Relaxed structures: C22F14

Biaxial strain was applied to C22F14 in the (010) plane. Positive strain is tensile. The atoms and the rest of the lattice relaxed, so that the only stress is the imposed one.

C22F14 (P21/c), relaxed in HSE06+D3 (VASP):
{"group": "P2_1/c", "cell": {"a": 15.448, "b": 4.528, "c": 11.569, "beta": 91.33}, "sites": [["C", "4e", 0.1091, 0.1306, 0.5719], ["C", "4e", 0.1235, 0.5904, 0.1567], ["C", "4e", 0.1746, 0.2269, 0.506], ["C", "4e", 0.2037, 0.7039, 0.1753], ["C", "4e", 0.2604, 0.116, 0.5223], ["C", "4e", 0.2757, 0.6049, 0.1108], ["C", "4e", 0.3298, 0.2132, 0.4594], ["C", "4e", 0.3589, 0.7092, 0.1286], ["C", "4e", 0.415, 0.1105, 0.4775], ["C", "4e", 0.4302, 0.6095, 0.066], ["C", "4e", 0.4854, 0.2113, 0.4153], ["F", "4e", 0.03, 0.2433, 0.5599], ["F", "4e", 0.0566, 0.684, 0.2165], ["F", "4e", 0.157, 0.0645, 0.9273], ["F", "4e", 0.2134, 0.5858, 0.7555], ["F", "4e", 0.3154, 0.0811, 0.8783], ["F", "4e", 0.3724, 0.5835, 0.7094], ["F", "4e", 0.4715, 0.0827, 0.8343]]}

C22F14 (P21/c), relaxed in rVV10 (our DFT code):
{"group": "P2_1/c", "cell": {"a": 15.43, "b": 4.423, "c": 11.396, "beta": 91.75}, "sites": [["C", "4e", 0.1052, 0.1303, 0.573], ["C", "4e", 0.1201, 0.5979, 0.1589], ["C", "4e", 0.1715, 0.2316, 0.5059], ["C", "4e", 0.2017, 0.7144, 0.1778], ["C", "4e", 0.2579, 0.119, 0.5226], ["C", "4e", 0.2737, 0.6111, 0.1127], ["C", "4e", 0.3281, 0.2215, 0.4593], ["C", "4e", 0.3581, 0.7188, 0.1304], ["C", "4e", 0.414, 0.1156, 0.4773], ["C", "4e", 0.4297, 0.6149, 0.0671], ["C", "4e", 0.485, 0.2209, 0.4145], ["F", "4e", 0.0251, 0.2482, 0.5603], ["F", "4e", 0.0529, 0.6986, 0.2199], ["F", "4e", 0.1528, 0.0517, 0.9251], ["F", "4e", 0.2116, 0.5665, 0.7603], ["F", "4e", 0.313, 0.0624, 0.8766], ["F", "4e", 0.372, 0.5645, 0.7132], ["F", "4e", 0.4705, 0.0631, 0.8318]]}

C22F14 (P21/c), relaxed in r2SCAN+D3(BJ) (our DFT code):
{"group": "P2_1/c", "cell": {"a": 15.388, "b": 4.387, "c": 11.416, "beta": 91.56}, "sites": [["C", "4e", 0.1068, 0.1301, 0.5723], ["C", "4e", 0.1216, 0.597, 0.1582], ["C", "4e", 0.1728, 0.2307, 0.5053], ["C", "4e", 0.2028, 0.7135, 0.1773], ["C", "4e", 0.2589, 0.1178, 0.5221], ["C", "4e", 0.2746, 0.6109, 0.1121], ["C", "4e", 0.3287, 0.2198, 0.4587], ["C", "4e", 0.3586, 0.7183, 0.1301], ["C", "4e", 0.4143, 0.1144, 0.477], ["C", "4e", 0.43, 0.6145, 0.0669], ["C", "4e", 0.4851, 0.2197, 0.4143], ["F", "4e", 0.0276, 0.2466, 0.5598], ["F", "4e", 0.0551, 0.6947, 0.219], ["F", "4e", 0.1545, 0.0555, 0.9254], ["F", "4e", 0.2128, 0.5712, 0.7591], ["F", "4e", 0.3139, 0.0681, 0.8766], ["F", "4e", 0.3723, 0.5686, 0.7121], ["F", "4e", 0.4708, 0.0681, 0.8323]]}

C22F14 (P21/c), relaxed in r2SCAN+rVV10 (our DFT code):
{"group": "P2_1/c", "cell": {"a": 15.339, "b": 4.321, "c": 11.327, "beta": 91.63}, "sites": [["C", "4e", 0.1055, 0.1304, 0.5733], ["C", "4e", 0.1206, 0.6004, 0.1597], ["C", "4e", 0.1718, 0.2338, 0.506], ["C", "4e", 0.2023, 0.7176, 0.179], ["C", "4e", 0.2582, 0.1201, 0.5231], ["C", "4e", 0.2741, 0.6123, 0.1135], ["C", "4e", 0.3282, 0.2248, 0.4593], ["C", "4e", 0.3585, 0.7217, 0.1314], ["C", "4e", 0.414, 0.1171, 0.4774], ["C", "4e", 0.4299, 0.6162, 0.0675], ["C", "4e", 0.4849, 0.2242, 0.4141], ["F", "4e", 0.026, 0.2479, 0.5606], ["F", "4e", 0.054, 0.7021, 0.2205], ["F", "4e", 0.1533, 0.0486, 0.9256], ["F", "4e", 0.2124, 0.563, 0.7612], ["F", "4e", 0.3132, 0.0587, 0.877], ["F", "4e", 0.3723, 0.5613, 0.7139], ["F", "4e", 0.4705, 0.0595, 0.8317]]}

C22F14 (P21/c), -1% biaxial strain in the (010) plane, relaxed in HSE06+D3 (VASP):
{"group": "P2_1/c", "cell": {"a": 15.257, "b": 4.598, "c": 11.478, "beta": 91.36}, "sites": [["C", "4e", 0.1045, 0.1353, 0.5707], ["C", "4e", 0.1183, 0.5856, 0.1551], ["C", "4e", 0.1712, 0.2307, 0.5053], ["C", "4e", 0.1992, 0.699, 0.1741], ["C", "4e", 0.2578, 0.1193, 0.5218], ["C", "4e", 0.2725, 0.6011, 0.1101], ["C", "4e", 0.3283, 0.2153, 0.4593], ["C", "4e", 0.3564, 0.706, 0.1281], ["C", "4e", 0.4143, 0.1118, 0.4775], ["C", "4e", 0.429, 0.608, 0.0657], ["C", "4e", 0.4859, 0.211, 0.4156], ["F", "4e", 0.0246, 0.2473, 0.5583], ["F", "4e", 0.05, 0.6793, 0.2137], ["F", "4e", 0.1541, 0.0621, 0.9265], ["F", "4e", 0.2083, 0.5915, 0.7542], ["F", "4e", 0.3144, 0.0795, 0.8784], ["F", "4e", 0.3695, 0.5877, 0.7087], ["F", "4e", 0.4724, 0.0835, 0.8349]]}

C22F14 (P21/c), -1% biaxial strain in the (010) plane, relaxed in rVV10 (our DFT code):
{"group": "P2_1/c", "cell": {"a": 15.274, "b": 4.486, "c": 11.279, "beta": 91.75}, "sites": [["C", "4e", 0.1015, 0.1319, 0.572], ["C", "4e", 0.1158, 0.5973, 0.1572], ["C", "4e", 0.1687, 0.2331, 0.5052], ["C", "4e", 0.1979, 0.7136, 0.1766], ["C", "4e", 0.2557, 0.12, 0.5221], ["C", "4e", 0.2711, 0.6101, 0.112], ["C", "4e", 0.3268, 0.2218, 0.4589], ["C", "4e", 0.3561, 0.7177, 0.1299], ["C", "4e", 0.4134, 0.1157, 0.4771], ["C", "4e", 0.4287, 0.6144, 0.0669], ["C", "4e", 0.4854, 0.2203, 0.4145], ["F", "4e", 0.0207, 0.2491, 0.5593], ["F", "4e", 0.0473, 0.6995, 0.2169], ["F", "4e", 0.1504, 0.0506, 0.9243], ["F", "4e", 0.2074, 0.5674, 0.7588], ["F", "4e", 0.3121, 0.0627, 0.8761], ["F", "4e", 0.3697, 0.5663, 0.7128], ["F", "4e", 0.4712, 0.0644, 0.8317]]}

C22F14 (P21/c), -1% biaxial strain in the (010) plane, relaxed in r2SCAN+D3(BJ) (our DFT code):
{"group": "P2_1/c", "cell": {"a": 15.233, "b": 4.44, "c": 11.315, "beta": 91.61}, "sites": [["C", "4e", 0.1031, 0.1324, 0.5717], ["C", "4e", 0.1175, 0.5956, 0.1571], ["C", "4e", 0.17, 0.2334, 0.5051], ["C", "4e", 0.1994, 0.7116, 0.1767], ["C", "4e", 0.2568, 0.1202, 0.5221], ["C", "4e", 0.2721, 0.6087, 0.1119], ["C", "4e", 0.3275, 0.2215, 0.4587], ["C", "4e", 0.3568, 0.7165, 0.1301], ["C", "4e", 0.4137, 0.1154, 0.4771], ["C", "4e", 0.4291, 0.6136, 0.0668], ["C", "4e", 0.4853, 0.2195, 0.4143], ["F", "4e", 0.0232, 0.2478, 0.559], ["F", "4e", 0.0499, 0.6949, 0.2167], ["F", "4e", 0.152, 0.0531, 0.9251], ["F", "4e", 0.209, 0.573, 0.7582], ["F", "4e", 0.3129, 0.0666, 0.8766], ["F", "4e", 0.3703, 0.571, 0.7121], ["F", "4e", 0.4713, 0.0687, 0.8322]]}

C22F14 (P21/c), -1% biaxial strain in the (010) plane, relaxed in r2SCAN+rVV10 (our DFT code):
{"group": "P2_1/c", "cell": {"a": 15.183, "b": 4.384, "c": 11.195, "beta": 91.65}, "sites": [["C", "4e", 0.1017, 0.1313, 0.5717], ["C", "4e", 0.1162, 0.6009, 0.1574], ["C", "4e", 0.1689, 0.2346, 0.5046], ["C", "4e", 0.1984, 0.7179, 0.1773], ["C", "4e", 0.2559, 0.1204, 0.5219], ["C", "4e", 0.2714, 0.6122, 0.1123], ["C", "4e", 0.3269, 0.2244, 0.4584], ["C", "4e", 0.3563, 0.7214, 0.1306], ["C", "4e", 0.4134, 0.1169, 0.4769], ["C", "4e", 0.4288, 0.6161, 0.0671], ["C", "4e", 0.4853, 0.2236, 0.4139], ["F", "4e", 0.0215, 0.2485, 0.5591], ["F", "4e", 0.0483, 0.7038, 0.2169], ["F", "4e", 0.1508, 0.0481, 0.9241], ["F", "4e", 0.2081, 0.5628, 0.7593], ["F", "4e", 0.3123, 0.0596, 0.8759], ["F", "4e", 0.3699, 0.5623, 0.7132], ["F", "4e", 0.4712, 0.0607, 0.8314]]}

C22F14 (P21/c), -2% biaxial strain in the (010) plane, relaxed in HSE06+D3 (VASP):
{"group": "P2_1/c", "cell": {"a": 15.103, "b": 4.674, "c": 11.362, "beta": 91.36}, "sites": [["C", "4e", 0.1007, 0.1365, 0.5706], ["C", "4e", 0.114, 0.5848, 0.1542], ["C", "4e", 0.1685, 0.2322, 0.5055], ["C", "4e", 0.1956, 0.6974, 0.1736], ["C", "4e", 0.2556, 0.1207, 0.522], ["C", "4e", 0.2699, 0.5992, 0.1101], ["C", "4e", 0.3271, 0.2156, 0.4594], ["C", "4e", 0.3545, 0.7039, 0.1281], ["C", "4e", 0.4137, 0.1118, 0.4775], ["C", "4e", 0.428, 0.6067, 0.0658], ["C", "4e", 0.4862, 0.2096, 0.4154], ["F", "4e", 0.0202, 0.2476, 0.5581], ["F", "4e", 0.0445, 0.6798, 0.2114], ["F", "4e", 0.1517, 0.061, 0.9271], ["F", "4e", 0.2043, 0.5936, 0.7532], ["F", "4e", 0.3134, 0.0805, 0.8785], ["F", "4e", 0.3673, 0.5911, 0.7089], ["F", "4e", 0.4729, 0.0868, 0.8344]]}

C22F14 (P21/c), -2% biaxial strain in the (010) plane, relaxed in rVV10 (our DFT code):
{"group": "P2_1/c", "cell": {"a": 15.12, "b": 4.56, "c": 11.165, "beta": 91.75}, "sites": [["C", "4e", 0.0979, 0.1344, 0.5715], ["C", "4e", 0.1116, 0.5953, 0.1559], ["C", "4e", 0.1661, 0.2355, 0.5052], ["C", "4e", 0.1943, 0.711, 0.1759], ["C", "4e", 0.2537, 0.122, 0.5222], ["C", "4e", 0.2686, 0.6077, 0.1118], ["C", "4e", 0.3257, 0.2226, 0.4591], ["C", "4e", 0.3542, 0.7152, 0.1299], ["C", "4e", 0.4128, 0.1161, 0.4772], ["C", "4e", 0.4277, 0.6132, 0.0668], ["C", "4e", 0.4857, 0.2193, 0.4145], ["F", "4e", 0.0164, 0.2499, 0.0585], ["F", "4e", 0.0417, 0.699, 0.2137], ["F", "4e", 0.1483, 0.049, 0.9245], ["F", "4e", 0.2032, 0.5704, 0.7577], ["F", "4e", 0.3113, 0.0629, 0.8764], ["F", "4e", 0.3674, 0.5699, 0.7128], ["F", "4e", 0.4719, 0.0665, 0.8318]]}

C22F14 (P21/c), -2% biaxial strain in the (010) plane, relaxed in r2SCAN+D3(BJ) (our DFT code):
{"group": "P2_1/c", "cell": {"a": 15.079, "b": 4.505, "c": 11.201, "beta": 91.61}, "sites": [["C", "4e", 0.0994, 0.1344, 0.5712], ["C", "4e", 0.1133, 0.5943, 0.1559], ["C", "4e", 0.1673, 0.2354, 0.5049], ["C", "4e", 0.1957, 0.7097, 0.176], ["C", "4e", 0.2547, 0.122, 0.5221], ["C", "4e", 0.2696, 0.6067, 0.1117], ["C", "4e", 0.3263, 0.2223, 0.4588], ["C", "4e", 0.3549, 0.7144, 0.1301], ["C", "4e", 0.4131, 0.1158, 0.4772], ["C", "4e", 0.4281, 0.6125, 0.0668], ["C", "4e", 0.4857, 0.2187, 0.4143], ["F", "4e", 0.0187, 0.2484, 0.5582], ["F", "4e", 0.0443, 0.6951, 0.214], ["F", "4e", 0.1497, 0.0517, 0.925], ["F", "4e", 0.2049, 0.5753, 0.7574], ["F", "4e", 0.312, 0.0666, 0.8766], ["F", "4e", 0.3681, 0.574, 0.7122], ["F", "4e", 0.4719, 0.0705, 0.8321]]}

C22F14 (P21/c), -2% biaxial strain in the (010) plane, relaxed in r2SCAN+rVV10 (our DFT code):
{"group": "P2_1/c", "cell": {"a": 15.03, "b": 4.448, "c": 11.082, "beta": 91.65}, "sites": [["C", "4e", 0.0981, 0.1335, 0.5712], ["C", "4e", 0.112, 0.5996, 0.1561], ["C", "4e", 0.1662, 0.2368, 0.5045], ["C", "4e", 0.1948, 0.716, 0.1766], ["C", "4e", 0.2539, 0.1222, 0.5219], ["C", "4e", 0.2688, 0.6102, 0.1121], ["C", "4e", 0.3257, 0.2252, 0.4584], ["C", "4e", 0.3545, 0.7193, 0.1306], ["C", "4e", 0.4129, 0.1173, 0.477], ["C", "4e", 0.4279, 0.615, 0.0671], ["C", "4e", 0.4856, 0.2228, 0.4139], ["F", "4e", 0.0172, 0.2491, 0.5583], ["F", "4e", 0.0427, 0.7044, 0.2137], ["F", "4e", 0.1485, 0.0467, 0.924], ["F", "4e", 0.2039, 0.5649, 0.7584], ["F", "4e", 0.3114, 0.0597, 0.8759], ["F", "4e", 0.3677, 0.5653, 0.7133], ["F", "4e", 0.4718, 0.0625, 0.8312]]}

C22F14 (P21/c), -3% biaxial strain in the (010) plane, relaxed in HSE06+D3 (VASP):
{"group": "P2_1/c", "cell": {"a": 14.949, "b": 4.77, "c": 11.246, "beta": 91.36}, "sites": [["C", "4e", 0.0971, 0.1401, 0.5706], ["C", "4e", 0.1097, 0.5805, 0.1535], ["C", "4e", 0.1659, 0.2354, 0.5062], ["C", "4e", 0.1918, 0.6926, 0.1733], ["C", "4e", 0.2536, 0.1238, 0.5227], ["C", "4e", 0.2673, 0.5952, 0.1103], ["C", "4e", 0.326, 0.217, 0.4602], ["C", "4e", 0.3525, 0.7002, 0.1283], ["C", "4e", 0.4132, 0.1125, 0.4779], ["C", "4e", 0.427, 0.6048, 0.0658], ["C", "4e", 0.4866, 0.2083, 0.4157], ["F", "4e", 0.0158, 0.249, 0.5575], ["F", "4e", 0.0388, 0.676, 0.2091], ["F", "4e", 0.1497, 0.0589, 0.9281], ["F", "4e", 0.1999, 0.5991, 0.7523], ["F", "4e", 0.3129, 0.0803, 0.8795], ["F", "4e", 0.3649, 0.5964, 0.7088], ["F", "4e", 0.4737, 0.0895, 0.8349]]}

C22F14 (P21/c), -3% biaxial strain in the (010) plane, relaxed in rVV10 (our DFT code):
{"group": "P2_1/c", "cell": {"a": 14.966, "b": 4.651, "c": 11.051, "beta": 91.75}, "sites": [["C", "4e", 0.0943, 0.1381, 0.5715], ["C", "4e", 0.1073, 0.5913, 0.155], ["C", "4e", 0.1637, 0.2387, 0.5058], ["C", "4e", 0.1905, 0.7063, 0.1756], ["C", "4e", 0.2518, 0.1249, 0.5229], ["C", "4e", 0.266, 0.6037, 0.1122], ["C", "4e", 0.3247, 0.2239, 0.4598], ["C", "4e", 0.3522, 0.7114, 0.1301], ["C", "4e", 0.4124, 0.1167, 0.4777], ["C", "4e", 0.4267, 0.6112, 0.0669], ["C", "4e", 0.4862, 0.2179, 0.4148], ["F", "4e", 0.0121, 0.2487, 0.0578], ["F", "4e", 0.0358, 0.6958, 0.2106], ["F", "4e", 0.1465, 0.0476, 0.9252], ["F", "4e", 0.1988, 0.576, 0.7568], ["F", "4e", 0.3108, 0.0628, 0.8775], ["F", "4e", 0.365, 0.5754, 0.7128], ["F", "4e", 0.4727, 0.0694, 0.8323]]}

C22F14 (P21/c), -3% biaxial strain in the (010) plane, relaxed in r2SCAN+D3(BJ) (our DFT code):
{"group": "P2_1/c", "cell": {"a": 14.925, "b": 4.586, "c": 11.086, "beta": 91.61}, "sites": [["C", "4e", 0.0958, 0.1377, 0.5711], ["C", "4e", 0.109, 0.591, 0.155], ["C", "4e", 0.1647, 0.2384, 0.5054], ["C", "4e", 0.192, 0.7057, 0.1758], ["C", "4e", 0.2527, 0.1247, 0.5227], ["C", "4e", 0.267, 0.6032, 0.112], ["C", "4e", 0.3252, 0.2236, 0.4593], ["C", "4e", 0.353, 0.7109, 0.1303], ["C", "4e", 0.4126, 0.1164, 0.4775], ["C", "4e", 0.4271, 0.6107, 0.0669], ["C", "4e", 0.4861, 0.2175, 0.4144], ["F", "4e", 0.0144, 0.2494, 0.5574], ["F", "4e", 0.0385, 0.6931, 0.2111], ["F", "4e", 0.1476, 0.0503, 0.9254], ["F", "4e", 0.2006, 0.5799, 0.7566], ["F", "4e", 0.3113, 0.0665, 0.8773], ["F", "4e", 0.3658, 0.579, 0.7125], ["F", "4e", 0.4726, 0.0732, 0.8322]]}

C22F14 (P21/c), -3% biaxial strain in the (010) plane, relaxed in r2SCAN+rVV10 (our DFT code):
{"group": "P2_1/c", "cell": {"a": 14.877, "b": 4.526, "c": 10.969, "beta": 91.65}, "sites": [["C", "4e", 0.0946, 0.1367, 0.5711], ["C", "4e", 0.1078, 0.5965, 0.1552], ["C", "4e", 0.1637, 0.2396, 0.5049], ["C", "4e", 0.1911, 0.7123, 0.1764], ["C", "4e", 0.2519, 0.1246, 0.5225], ["C", "4e", 0.2663, 0.607, 0.1124], ["C", "4e", 0.3247, 0.2261, 0.4589], ["C", "4e", 0.3525, 0.7161, 0.1309], ["C", "4e", 0.4124, 0.1177, 0.4773], ["C", "4e", 0.4269, 0.6134, 0.0672], ["C", "4e", 0.486, 0.2215, 0.4139], ["F", "4e", 0.0129, 0.2499, 0.0576], ["F", "4e", 0.0369, 0.7024, 0.2106], ["F", "4e", 0.1466, 0.0457, 0.9242], ["F", "4e", 0.1997, 0.5694, 0.7577], ["F", "4e", 0.3106, 0.0601, 0.8764], ["F", "4e", 0.3655, 0.5701, 0.7137], ["F", "4e", 0.4724, 0.0654, 0.8313]]}

C22F14 (P21/c), -3% biaxial strain in the (010) plane, other dimensions held, relaxed in HSE06+D3 (VASP):
{"group": "P2_1/c", "cell": {"a": 14.949, "b": 4.523, "c": 11.246, "beta": 91.36}, "sites": [["C", "4e", 0.0973, 0.1348, 0.5713], ["C", "4e", 0.1109, 0.5939, 0.1554], ["C", "4e", 0.1653, 0.2336, 0.5051], ["C", "4e", 0.1934, 0.7087, 0.1755], ["C", "4e", 0.2534, 0.1199, 0.5221], ["C", "4e", 0.2682, 0.606, 0.1114], ["C", "4e", 0.3253, 0.2196, 0.459], ["C", "4e", 0.3537, 0.7129, 0.1296], ["C", "4e", 0.4128, 0.1138, 0.4773], ["C", "4e", 0.4276, 0.6114, 0.0665], ["C", "4e", 0.4857, 0.2165, 0.4147], ["F", "4e", 0.0158, 0.2485, 0.5592], ["F", "4e", 0.0406, 0.6954, 0.2119], ["F", "4e", 0.1481, 0.0542, 0.9254], ["F", "4e", 0.2023, 0.575, 0.7558], ["F", "4e", 0.3113, 0.0691, 0.8776], ["F", "4e", 0.3669, 0.5753, 0.711], ["F", "4e", 0.472, 0.0724, 0.8332]]}

C22F14 (P21/c), -3% biaxial strain in the (010) plane, other dimensions held, relaxed in rVV10 (our DFT code):
{"group": "P2_1/c", "cell": {"a": 14.966, "b": 4.426, "c": 11.051, "beta": 91.75}, "sites": [["C", "4e", 0.0946, 0.1333, 0.5722], ["C", "4e", 0.1086, 0.6037, 0.1569], ["C", "4e", 0.1632, 0.2374, 0.5048], ["C", "4e", 0.1922, 0.7209, 0.1777], ["C", "4e", 0.2516, 0.1218, 0.5223], ["C", "4e", 0.2669, 0.6131, 0.1132], ["C", "4e", 0.3241, 0.2268, 0.4587], ["C", "4e", 0.3534, 0.7229, 0.1315], ["C", "4e", 0.412, 0.1183, 0.4771], ["C", "4e", 0.4273, 0.6171, 0.0676], ["C", "4e", 0.4853, 0.2258, 0.4138], ["F", "4e", 0.0123, 0.2487, 0.0595], ["F", "4e", 0.0378, 0.7153, 0.2131], ["F", "4e", 0.1451, 0.0425, 0.9226], ["F", "4e", 0.2012, 0.5532, 0.7599], ["F", "4e", 0.3093, 0.0523, 0.8753], ["F", "4e", 0.3669, 0.5562, 0.7152], ["F", "4e", 0.4711, 0.0539, 0.8302]]}

C22F14 (P21/c), -3% biaxial strain in the (010) plane, other dimensions held, relaxed in r2SCAN+D3(BJ) (our DFT code):
{"group": "P2_1/c", "cell": {"a": 14.925, "b": 4.385, "c": 11.086, "beta": 91.61}, "sites": [["C", "4e", 0.096, 0.1333, 0.572], ["C", "4e", 0.1102, 0.6023, 0.1569], ["C", "4e", 0.1643, 0.2373, 0.5048], ["C", "4e", 0.1935, 0.7194, 0.1777], ["C", "4e", 0.2525, 0.1219, 0.5223], ["C", "4e", 0.2678, 0.6121, 0.1129], ["C", "4e", 0.3246, 0.2264, 0.4585], ["C", "4e", 0.354, 0.722, 0.1313], ["C", "4e", 0.4123, 0.1179, 0.4771], ["C", "4e", 0.4276, 0.6164, 0.0675], ["C", "4e", 0.4853, 0.225, 0.4137], ["F", "4e", 0.0145, 0.2494, 0.5593], ["F", "4e", 0.0403, 0.7105, 0.2138], ["F", "4e", 0.1464, 0.0451, 0.9238], ["F", "4e", 0.2028, 0.5588, 0.7594], ["F", "4e", 0.31, 0.0564, 0.8758], ["F", "4e", 0.3675, 0.5605, 0.7142], ["F", "4e", 0.4712, 0.0582, 0.8309]]}

C22F14 (P21/c), -3% biaxial strain in the (010) plane, other dimensions held, relaxed in r2SCAN+rVV10 (our DFT code):
{"group": "P2_1/c", "cell": {"a": 14.877, "b": 4.33, "c": 10.969, "beta": 91.65}, "sites": [["C", "4e", 0.0949, 0.1327, 0.5719], ["C", "4e", 0.109, 0.6072, 0.1571], ["C", "4e", 0.1634, 0.239, 0.5043], ["C", "4e", 0.1926, 0.7251, 0.1783], ["C", "4e", 0.2518, 0.1224, 0.5222], ["C", "4e", 0.2671, 0.6151, 0.1134], ["C", "4e", 0.3242, 0.2297, 0.4582], ["C", "4e", 0.3536, 0.7266, 0.132], ["C", "4e", 0.4121, 0.1196, 0.4769], ["C", "4e", 0.4274, 0.6187, 0.0678], ["C", "4e", 0.4853, 0.2292, 0.4133], ["F", "4e", 0.0131, 0.2499, 0.0592], ["F", "4e", 0.0388, 0.7195, 0.2132], ["F", "4e", 0.1454, 0.04, 0.9225], ["F", "4e", 0.2018, 0.5489, 0.7604], ["F", "4e", 0.3095, 0.049, 0.8751], ["F", "4e", 0.3671, 0.5522, 0.7154], ["F", "4e", 0.4711, 0.0502, 0.8299]]}
